Relaxed structures: CdHg2S2Se

Films of CdHg2S2Se with (010) faces were cut to different thicknesses. Each has the bulk's composition, and bare surfaces. Indices refer to the conventional cell of the ordered crystal (Cmc21). The in-plane lattice was held at the bulk's, and all atoms relaxed.

The (010) surface of CdHg2S2Se (Cmc21), 3.6 Å film, relaxed in HSE06:
12
Lattice="6.9167 0 0 0 12.7128 0 0 0 14.2711" pbc="T T F"
Se 4.527 6.356 6.105
S 4.515 2.106 6.347
S 4.515 10.607 6.347
Hg 3.304 4.21 6.921
Hg 3.304 8.502 6.921
Cd 3.378 0 7.01
Hg 6.762 2.146 7.35
Cd 6.836 6.356 7.261
Hg 6.762 10.567 7.35
S 1.057 4.251 7.924
S 1.057 8.462 7.924
Se 1.069 0 8.166

The (010) surface of CdHg2S2Se (Cmc21), 3.6 Å film, relaxed in PBEsol:
12
Lattice="6.8662 0 0 0 12.6088 0 0 0 14.2711" pbc="T T F"
Se 4.5 6.304 6.108
S 4.484 2.087 6.315
S 4.484 10.522 6.315
Hg 3.274 4.169 6.928
Hg 3.274 8.44 6.928
Cd 3.354 0 6.999
Hg 6.707 2.136 7.343
Cd 6.787 6.304 7.273
Hg 6.707 10.473 7.343
S 1.051 4.218 7.957
S 1.051 8.391 7.957
Se 1.067 0 8.163

The (010) surface of CdHg2S2Se (Cmc21), 3.6 Å film, relaxed in r2SCAN:
12
Lattice="6.9265 0 0 0 12.7103 0 0 0 14.2711" pbc="T T F"
Se 4.542 6.355 6.109
S 4.52 2.105 6.32
S 4.52 10.605 6.32
Hg 3.303 4.209 6.933
Hg 3.303 8.501 6.933
Cd 3.387 0 7.003
Hg 6.766 2.146 7.338
Cd 6.85 6.355 7.268
Hg 6.766 10.564 7.338
S 1.057 4.25 7.951
S 1.057 8.46 7.951
Se 1.079 0 8.162

The (010) surface of CdHg2S2Se (Cmc21), 7.3 Å film, relaxed in HSE06:
24
Lattice="6.9167 0 0 0 12.7128 0 0 0 17.9092" pbc="T T F"
Se 4.487 6.356 6.107
S 4.426 2.046 6.28
S 4.426 10.667 6.28
Hg 3.461 4.177 7.102
Hg 3.461 8.536 7.102
Hg 6.654 2.33 7.18
Hg 6.654 10.383 7.18
Cd 6.77 6.356 7.28
Cd 3.662 0 7.587
Se 0.975 0 7.75
S 1.055 4.265 7.955
S 1.055 8.448 7.955
S 4.513 4.265 9.955
S 4.513 8.448 9.955
Se 4.433 0 10.159
Cd 0.204 0 10.323
Cd 3.312 6.356 10.63
Hg 3.196 2.33 10.729
Hg 3.196 10.383 10.729
Hg 0.003 4.177 10.807
Hg 0.003 8.536 10.807
S 0.968 2.046 11.629
S 0.968 10.667 11.629
Se 1.029 6.356 11.802

The (010) surface of CdHg2S2Se (Cmc21), 7.3 Å film, relaxed in PBEsol:
24
Lattice="6.8662 0 0 0 12.6088 0 0 0 17.9092" pbc="T T F"
Se 4.406 6.304 6.175
S 4.356 2.039 6.31
S 4.356 10.57 6.31
Hg 6.584 2.267 7.207
Hg 6.584 10.342 7.207
Hg 3.529 4.147 7.335
Cd 6.682 6.304 7.318
Hg 3.529 8.462 7.335
Cd 3.68 0 7.618
Se 1.005 0 7.748
S 1.015 4.223 7.971
S 1.015 8.386 7.971
S 4.448 4.223 9.938
S 4.448 8.386 9.938
Se 4.438 0 10.161
Cd 0.247 0 10.291
Hg 0.096 4.147 10.575
Cd 3.249 6.304 10.591
Hg 0.096 8.462 10.575
Hg 3.151 2.267 10.702
Hg 3.151 10.342 10.702
S 0.923 2.039 11.6
S 0.923 10.57 11.6
Se 0.973 6.304 11.734

The (010) surface of CdHg2S2Se (Cmc21), 7.3 Å film, relaxed in r2SCAN:
24
Lattice="6.9265 0 0 0 12.7103 0 0 0 17.9092" pbc="T T F"
Se 4.502 6.355 6.114
S 4.428 2.021 6.292
S 4.428 10.689 6.292
Hg 3.485 4.166 7.118
Hg 3.485 8.544 7.118
Hg 6.64 2.365 7.22
Hg 6.64 10.346 7.22
Cd 6.755 6.355 7.349
Se 0.982 0 7.706
Cd 3.67 0 7.654
S 1.068 4.272 8.001
S 1.068 8.438 8.001
S 4.531 4.272 9.909
S 4.531 8.438 9.909
Se 4.446 0 10.203
Cd 0.207 0 10.255
Cd 3.292 6.355 10.56
Hg 3.177 2.365 10.69
Hg 3.177 10.346 10.69
Hg 0.022 4.166 10.791
Hg 0.022 8.544 10.791
S 0.965 2.021 11.618
S 0.965 10.689 11.618
Se 1.039 6.355 11.795

The (010) surface of CdHg2S2Se (Cmc21), 10.9 Å film, relaxed in HSE06:
36
Lattice="6.9167 0 0 0 12.7128 0 0 0 21.5473" pbc="T T F"
Se 4.367 6.356 6.193
S 4.329 2.096 6.29
S 4.329 10.616 6.29
Hg 6.6 2.226 7.095
Hg 6.6 10.487 7.095
Cd 6.725 6.356 7.184
Hg 3.581 4.201 7.448
Hg 3.581 8.512 7.448
Cd 3.644 0 7.515
Se 0.967 0 7.763
S 0.971 4.231 7.833
S 0.971 8.481 7.833
S 4.419 4.245 10.017
S 4.419 8.468 10.017
Se 4.451 0 10.089
Cd 0.206 0 10.336
Hg 0.047 4.146 10.338
Hg 0.047 8.567 10.338
Hg 3.505 2.21 11.209
Cd 3.664 6.356 11.211
Hg 3.505 10.502 11.209
S 0.961 2.112 11.53
Se 0.993 6.356 11.458
S 0.961 10.601 11.53
S 4.429 2.125 13.715
S 4.429 10.588 13.715
Se 4.425 6.356 13.784
Cd 0.185 6.356 14.032
Hg 0.123 2.156 14.099
Hg 0.123 10.557 14.099
Cd 3.266 0 14.364
Hg 3.142 4.13 14.453
Hg 3.142 8.582 14.453
S 0.87 4.26 15.258
S 0.87 8.453 15.258
Se 0.909 0 15.354

The (010) surface of CdHg2S2Se (Cmc21), 10.9 Å film, relaxed in PBEsol:
36
Lattice="6.8662 0 0 0 12.6088 0 0 0 21.5473" pbc="T T F"
Se 4.325 6.304 6.238
S 4.279 2.078 6.319
S 4.279 10.531 6.319
Hg 6.533 2.203 7.158
Hg 6.533 10.406 7.158
Cd 6.656 6.304 7.25
Hg 3.587 4.162 7.53
Hg 3.587 8.447 7.53
Cd 3.635 0 7.559
Se 0.976 0 7.793
S 0.977 4.198 7.852
S 0.977 8.411 7.852
S 4.375 4.207 10.038
S 4.375 8.402 10.038
Se 4.42 0 10.099
Cd 0.201 0 10.329
Hg 0.049 4.119 10.299
Hg 0.049 8.489 10.299
Hg 3.482 2.185 11.248
Cd 3.635 6.304 11.218
Hg 3.482 10.424 11.248
Se 0.987 6.304 11.448
S 0.942 2.097 11.509
S 0.942 10.512 11.509
S 4.41 2.106 13.695
S 4.41 10.503 13.695
Se 4.41 6.304 13.754
Hg 0.154 2.142 14.017
Cd 0.202 6.304 13.988
Hg 0.154 10.467 14.017
Cd 3.223 0 14.297
Hg 3.099 4.102 14.39
Hg 3.099 8.507 14.39
S 0.846 4.227 15.228
S 0.846 8.382 15.228
Se 0.891 0 15.309

The (010) surface of CdHg2S2Se (Cmc21), 10.9 Å film, relaxed in r2SCAN:
36
Lattice="6.9265 0 0 0 12.7103 0 0 0 21.5473" pbc="T T F"
Se 4.411 6.355 6.172
S 4.336 2.071 6.272
S 4.336 10.639 6.272
Hg 6.588 2.261 7.136
Hg 6.588 10.45 7.136
Cd 6.73 6.355 7.261
Hg 3.583 4.194 7.392
Hg 3.583 8.516 7.392
Cd 3.642 0 7.545
Se 0.968 0 7.762
S 0.992 4.232 7.877
S 0.992 8.478 7.877
S 4.427 4.264 9.986
S 4.427 8.447 9.986
Se 4.472 0 10.091
Cd 0.218 0 10.321
Hg 0.022 4.12 10.395
Hg 0.022 8.59 10.395
Hg 3.486 2.235 11.153
Cd 3.681 6.355 11.227
Hg 3.486 10.475 11.153
Se 1.009 6.355 11.456
S 0.964 2.092 11.562
S 0.964 10.619 11.562
S 4.456 2.123 13.671
S 4.456 10.588 13.671
Se 4.431 6.355 13.785
Cd 0.179 6.355 14.002
Hg 0.119 2.161 14.155
Hg 0.119 10.549 14.155
Cd 3.267 0 14.286
Hg 3.125 4.094 14.411
Hg 3.125 8.616 14.411
S 0.873 4.284 15.275
S 0.873 8.427 15.275
Se 0.947 0 15.376
